Relaxed structures: InBi

In InBi, one Bi atom in 16 was replaced by Sn or Te. All runs used one cell of 32 atoms, in which the atoms and the lattice relaxed.

InBi (P4/nmm), relaxed in r2SCAN (doubtful: it relaxed to a cell whose proportions differ from the given one's by over 8%):
{"group": "P4/nmm", "origin": 2, "cell": {"a": 4.843, "c": 5.402}, "sites": [["Bi", "2c", 0.25, 0.25, 0.3531], ["In", "2a", 0.25, 0.75, 0]]}

InBi (P4/nmm), relaxed in HSE06:
{"group": "P4/nmm", "origin": 2, "cell": {"a": 4.874, "c": 5.175}, "sites": [["Bi", "2c", 0.25, 0.25, 0.3695], ["In", "2a", 0.25, 0.75, 0]]}

InBi (P4/nmm), relaxed in HSEsol:
{"group": "P4/nmm", "origin": 2, "cell": {"a": 4.825, "c": 5.068}, "sites": [["Bi", "2c", 0.25, 0.25, 0.374], ["In", "2a", 0.25, 0.75, 0]]}

Sn substituting for Bi in InBi (P4/nmm), 1 in 16, relaxed in PBEsol:
{"group": "I4mm", "cell": {"a": 9.788, "c": 19.38}, "sites": [["Bi", "2a", 0, 0, 0.3504], ["Bi", "2a", 0, 0, 0.5972], ["Bi", "2a", 0, 0, 0.8486], ["Bi", "4b", 0, 0.5, 0.0991], ["Bi", "4b", 0, 0.5, 0.3502], ["Bi", "8c", 0.249, 0.249, 0.1486], ["Bi", "8c", 0.249, 0.249, 0.8997], ["In", "8d", 0, 0.2409, 0.0033], ["In", "8d", 0, 0.2493, 0.2498], ["In", "8d", 0, 0.2511, 0.7487], ["In", "8d", 0, 0.2521, 0.4987], ["Sn", "2a", 0, 0, 0.11]]}

Sn substituting for Bi in InBi (P4/nmm), 1 in 16, relaxed in r2SCAN (doubtful: it relaxed to a cell whose proportions differ from the given one's by over 8%):
{"group": "I4mm", "cell": {"a": 9.711, "c": 21.198}, "sites": [["Bi", "2a", 0, 0, 0.3398], ["Bi", "2a", 0, 0, 0.5871], ["Bi", "2a", 0, 0, 0.839], ["Bi", "4b", 0, 0.5, 0.0889], ["Bi", "4b", 0, 0.5, 0.339], ["Bi", "8c", 0.2485, 0.2485, 0.9104], ["Bi", "8c", 0.249, 0.249, 0.1592], ["In", "8d", 0, 0.2412, 0.0036], ["In", "8d", 0, 0.2494, 0.2495], ["In", "8d", 0, 0.2501, 0.7489], ["In", "8d", 0, 0.2523, 0.4985], ["Sn", "2a", 0, 0, 0.0974]]}

Sn substituting for Bi in InBi (P4/nmm), 1 in 16, relaxed in HSE06:
{"group": "I4mm", "cell": {"a": 9.747, "c": 20.478}, "sites": [["Bi", "2a", 0, 0, 0.3433], ["Bi", "2a", 0, 0, 0.5907], ["Bi", "2a", 0, 0, 0.8423], ["Bi", "4b", 0, 0.5, 0.0925], ["Bi", "4b", 0, 0.5, 0.3427], ["Bi", "8c", 0.2487, 0.2487, 0.9067], ["Bi", "8c", 0.2491, 0.2491, 0.1554], ["In", "8d", 0, 0.2411, 0.0036], ["In", "8d", 0, 0.2493, 0.2495], ["In", "8d", 0, 0.2504, 0.7488], ["In", "8d", 0, 0.2524, 0.4985], ["Sn", "2a", 0, 0, 0.1032]]}

Sn substituting for Bi in InBi (P4/nmm), 1 in 16, relaxed in HSEsol:
{"group": "I4mm", "cell": {"a": 9.644, "c": 20.095}, "sites": [["Bi", "2a", 0, 0, 0.3442], ["Bi", "2a", 0, 0, 0.5916], ["Bi", "2a", 0, 0, 0.8434], ["Bi", "4b", 0, 0.5, 0.0934], ["Bi", "4b", 0, 0.5, 0.3437], ["Bi", "8c", 0.2486, 0.2486, 0.9058], ["Bi", "8c", 0.2493, 0.2493, 0.1544], ["In", "8d", 0, 0.2408, 0.0037], ["In", "8d", 0, 0.2494, 0.2494], ["In", "8d", 0, 0.2503, 0.7489], ["In", "8d", 0, 0.2524, 0.4985], ["Sn", "2a", 0, 0, 0.1038]]}

Te substituting for Bi in InBi (P4/nmm), 1 in 16, relaxed in PBEsol:
{"group": "I4mm", "cell": {"a": 9.858, "c": 19.325}, "sites": [["Bi", "2a", 0, 0, 0.3493], ["Bi", "2a", 0, 0, 0.6017], ["Bi", "2a", 0, 0, 0.85], ["Bi", "4b", 0, 0.5, 0.1004], ["Bi", "4b", 0, 0.5, 0.3489], ["Bi", "8c", 0.2487, 0.2487, 0.6528], ["Bi", "8c", 0.2494, 0.2494, 0.4015], ["In", "8d", 0, 0.2471, 0.5016], ["In", "8d", 0, 0.2492, 0.7513], ["In", "8d", 0, 0.2492, 0.2498], ["In", "8d", 0, 0.2596, 0.9975], ["Te", "2a", 0, 0, 0.0827]]}

Te substituting for Bi in InBi (P4/nmm), 1 in 16, relaxed in r2SCAN (doubtful: it relaxed to a cell whose proportions differ from the given one's by over 8%):
{"group": "I4mm", "cell": {"a": 9.73, "c": 21.605}, "sites": [["Bi", "2a", 0, 0, 0.3392], ["Bi", "2a", 0, 0, 0.5919], ["Bi", "2a", 0, 0, 0.8385], ["Bi", "4b", 0, 0.5, 0.0882], ["Bi", "4b", 0, 0.5, 0.3387], ["Bi", "8c", 0.2473, 0.2473, 0.4122], ["Bi", "8c", 0.2498, 0.2498, 0.6641], ["In", "8d", 0, 0.2457, 0.5024], ["In", "8d", 0, 0.2496, 0.2509], ["In", "8d", 0, 0.2496, 0.7511], ["In", "8d", 0, 0.2618, 0.9955], ["Te", "2a", 0, 0, 0.0717]]}

Te substituting for Bi in InBi (P4/nmm), 1 in 16, relaxed in HSE06 (doubtful: it relaxed to a cell whose proportions differ from the given one's by over 8%):
{"group": "I4mm", "cell": {"a": 9.78, "c": 20.767}, "sites": [["Bi", "2a", 0, 0, 0.3431], ["Bi", "2a", 0, 0, 0.5948], ["Bi", "2a", 0, 0, 0.8421], ["Bi", "4b", 0, 0.5, 0.0915], ["Bi", "4b", 0, 0.5, 0.3427], ["Bi", "8c", 0.2479, 0.2479, 0.4085], ["Bi", "8c", 0.2496, 0.2496, 0.661], ["In", "8d", 0, 0.246, 0.5021], ["In", "8d", 0, 0.2494, 0.251], ["In", "8d", 0, 0.2496, 0.7513], ["In", "8d", 0, 0.2611, 0.9955], ["Te", "2a", 0, 0, 0.0741]]}

Te substituting for Bi in InBi (P4/nmm), 1 in 16, relaxed in HSEsol:
{"group": "I4mm", "cell": {"a": 9.701, "c": 20.176}, "sites": [["Bi", "2a", 0, 0, 0.3446], ["Bi", "2a", 0, 0, 0.5962], ["Bi", "2a", 0, 0, 0.8433], ["Bi", "4b", 0, 0.5, 0.0936], ["Bi", "4b", 0, 0.5, 0.3439], ["Bi", "8c", 0.2485, 0.2485, 0.4071], ["Bi", "8c", 0.25, 0.25, 0.659], ["In", "8d", 0, 0.2464, 0.502], ["In", "8d", 0, 0.2491, 0.2509], ["In", "8d", 0, 0.2497, 0.7509], ["In", "8d", 0, 0.2606, 0.9963], ["Te", "2a", 0, 0, 0.0766]]}
